Relaxed structures: SnSe2

Sheets with different numbers of (0001) layers were taken from layered SnSe2, stacked as in the bulk. Each sheet stands free in vacuum, and its atoms and in-plane lattice relaxed.

SnSe2 (P-3m1), relaxed in PBE+D3(BJ) (GPAW):
{"group": "P-3m1", "cell": {"a": 3.835, "c": 5.999}, "sites": [["Se", "2d", "1/3", "2/3", 0.2653], ["Sn", "1a", 0, 0, 0]]}

A sheet of SnSe2 (P-3m1), 3 layers, relaxed in PBE+D3(BJ) (GPAW):
9
Lattice="3.8284 0 0 -1.9142 3.3155 0 0 0 28.1824" pbc="T T F"
Se 0 2.21 6.472
Sn 0 0 8.068
Se 1.914 1.105 9.664
Se 0 2.21 12.497
Sn 0 0 14.091
Se 1.914 1.105 15.686
Se 0 2.21 18.519
Sn 0 0 20.115
Se 1.914 1.105 21.71
